Relaxed structures from a DFT study of Hf on C's site in SiC (F-43m)

They can include metastable forms and reference structures, such as a clean host or a free molecule. Learned potentials proposed many of the starting structures, and made any amorphous part.

A periodic cell (C35HfSi36, charge +3, atomic moments summing to 0.7 μB), relaxed in r2SCAN:
72
Lattice="0 -4.3567 8.7134 8.7134 0 4.3567 -4.3567 8.7134 0" pbc="T T T"
C -1.069 3.254 1.058
Si 0.066 2.118 2.069
Si -2.163 4.322 2.182
Si 2.184 4.387 2.199
Si 0.038 6.484 2.209
Si 2.408 -0.225 2.64
C -1.048 1.077 3.234
C 1.114 3.239 3.218
C 3.348 1.133 3.343
C -1.085 5.418 3.27
C 3.257 5.458 3.283
C 1.091 7.616 3.267
C 1.055 -1.168 3.353
Si 8.254 -0.078 4.3
Si -2.152 2.177 4.326
Si 0.01 4.313 4.328
Si -0.014 0.015 4.374
Si 4.429 0 4.411
Si 2.179 2.216 4.362
Si 6.5 2.219 4.352
Si 4.336 4.356 4.358
Si -2.162 6.466 4.406
Si 2.125 6.478 4.364
C 3.272 -1.088 5.436
C 1.089 1.121 5.414
C -1.08 3.251 5.431
C 3.267 3.277 5.45
C 5.473 1.104 5.471
C -3.293 5.426 5.458
C 1.058 5.414 5.452
C 5.438 5.417 5.465
C 3.15 7.528 5.504
Si -2.183 4.336 6.43
Si -0.018 -2.162 6.518
Si 4.371 -2.159 6.521
Si 2.192 0.065 6.478
Si 0.002 2.18 6.523
Si 4.362 2.195 6.534
Si 2.183 4.356 6.529
Si 4.342 6.496 6.547
Si 6.519 0.003 6.574
C 1.054 -0.978 7.53
C 5.431 -1.088 7.64
C -1.095 1.093 7.607
C 3.277 1.102 7.61
C -3.31 3.259 7.648
C 1.098 3.251 7.61
C 5.455 3.262 7.621
C 3.257 5.436 7.632
C -1.1 5.467 7.627
Si 6.542 -2.164 8.705
Si 2.248 -1.739 8.651
Si -0.019 0.026 8.705
Si 4.412 0.07 8.704
Si -2.193 2.05 8.72
Si 2.187 2.169 8.703
Si 4.346 4.339 8.698
Si 0.114 4.357 8.695
Hf 1.851 -4.05 9.058
C 5.435 -3.247 9.784
C 7.612 -1.079 9.798
C 3.357 -0.96 9.835
C 1.095 1.086 9.791
C 5.475 1.13 9.792
C -1.064 3.239 9.833
C 3.256 3.265 9.793
Si 2.134 4.347 10.842
Si 4.379 -2.149 10.885
Si 6.522 0.008 10.877
Si 4.325 2.159 10.863
C 7.511 -3.221 11.902
C 5.43 -1.061 11.977

A periodic cell (C35HfSi36, charge +1, atomic moments summing to 0.5 μB), relaxed in r2SCAN:
72
Lattice="0 -4.3567 8.7134 8.7134 0 4.3567 -4.3567 8.7134 0" pbc="T T T"
C -1.059 3.244 1.071
Si 0.116 2.055 2.061
Si -2.152 4.321 2.183
Si 2.175 4.374 2.195
Si 0.004 6.516 2.205
Si 2.336 -0.154 2.623
C 1.112 3.24 3.228
C -1.053 1.079 3.254
C -1.084 5.418 3.276
C 3.255 5.449 3.28
C 1.094 7.617 3.271
C 1.047 -1.188 3.39
C 3.371 1.141 3.376
Si 3.896 8.558 4.204
Si -2.15 2.18 4.338
Si 0.008 4.314 4.333
Si -0.02 0.01 4.38
Si 4.424 0.005 4.407
Si 2.187 2.224 4.364
Si 6.517 2.212 4.362
Si 4.342 4.363 4.367
Si -2.167 6.472 4.407
Si 2.129 6.477 4.364
C 3.275 -1.085 5.437
C 1.089 1.131 5.417
C -1.085 3.26 5.442
C 1.059 5.415 5.449
C 5.482 1.098 5.483
C 3.27 3.283 5.465
C -3.29 5.421 5.473
C 5.442 5.426 5.473
C 3.163 7.524 5.505
Si -0.02 -2.163 6.518
Si 4.364 -2.161 6.527
Si 2.186 0.062 6.474
Si -0.004 2.188 6.532
Si 4.367 2.194 6.543
Si -2.192 4.341 6.477
Si 2.174 4.361 6.541
Si 6.539 0.005 6.577
Si 4.349 6.506 6.563
C 1.044 -0.973 7.516
C 5.441 -1.087 7.631
C -1.101 1.105 7.622
C 3.272 1.102 7.614
C -3.315 3.245 7.629
C 1.081 3.263 7.621
C 5.457 3.265 7.628
C 3.253 5.436 7.642
C -1.093 5.477 7.607
Si 2.324 -1.741 8.557
Si 6.53 -2.163 8.712
Si -0.021 0.019 8.713
Si 4.41 0.06 8.707
Si -2.199 2.105 8.731
Si 2.172 2.172 8.708
Si 4.348 4.342 8.71
Si 0.052 4.365 8.704
Hf 1.761 -3.95 9.131
C 5.413 -3.246 9.783
C 7.6 -1.076 9.809
C 3.359 -0.969 9.839
C 1.085 1.088 9.801
C 5.466 1.131 9.796
C -1.079 3.256 9.839
C 3.247 3.264 9.79
Si 2.121 4.351 10.835
Si 4.371 -2.148 10.902
Si 6.518 0.017 10.893
Si 4.329 2.172 10.877
C 7.501 -3.221 11.884
C 5.437 -1.061 11.99
